Relaxed structures: Sc3InN4

One point defect at a time was put into Sc3InN4: N vacancy (next to 6 Sc); Sc vacancy (site 2 of 2). The perfect cell has 32 atoms. Its lattice was held, and the atoms relaxed.

Sc3InN4 (P4/mmm), relaxed in PBEsol (Quantum ESPRESSO):
{"group": "P4/mmm", "cell": {"a": 3.185, "c": 9.075}, "sites": [["In", "1d", 0.5, 0.5, 0.5], ["N", "1a", 0, 0, 0], ["N", "1b", 0, 0, 0.5], ["N", "2h", 0.5, 0.5, 0.2413], ["Sc", "1c", 0.5, 0.5, 0], ["Sc", "2g", 0, 0, 0.246]]}

A neutral N vacancy (next to 6 Sc) in Sc3InN4 (P4/mmm), 32-atom cell, spin-polarized, relaxed in PBEsol (Quantum ESPRESSO):
{"group": "I4/mmm", "cell": {"a": 6.371, "c": 18.15}, "sites": [["In", "8f", 0.25, 0.25, 0.25], ["N", "2b", 0, 0, 0.5], ["N", "4c", 0, 0.5, 0], ["N", "4d", 0, 0.5, 0.25], ["N", "4e", 0, 0, 0.2503], ["N", "16m", 0.2487, 0.2487, 0.1203], ["Sc", "4e", 0, 0, 0.1287], ["Sc", "4e", 0, 0, 0.3753], ["Sc", "8g", 0, 0.5, 0.1218], ["Sc", "8h", 0.2429, 0.2429, 0.5]]}

A neutral Sc vacancy (site 2 of 2) in Sc3InN4 (P4/mmm), 32-atom cell, spin-polarized, relaxed in PBEsol (Quantum ESPRESSO):
{"group": "I4/mmm", "cell": {"a": 6.371, "c": 18.15}, "sites": [["In", "4d", 0, 0.5, 0.25], ["In", "4e", 0, 0, 0.2474], ["N", "4e", 0, 0, 0.1226], ["N", "4e", 0, 0, 0.371], ["N", "8f", 0.25, 0.25, 0.25], ["N", "8g", 0, 0.5, 0.1198], ["N", "8h", 0.2365, 0.2365, 0], ["Sc", "2a", 0, 0, 0], ["Sc", "4c", 0, 0.5, 0], ["Sc", "16m", 0.2453, 0.2453, 0.38]]}
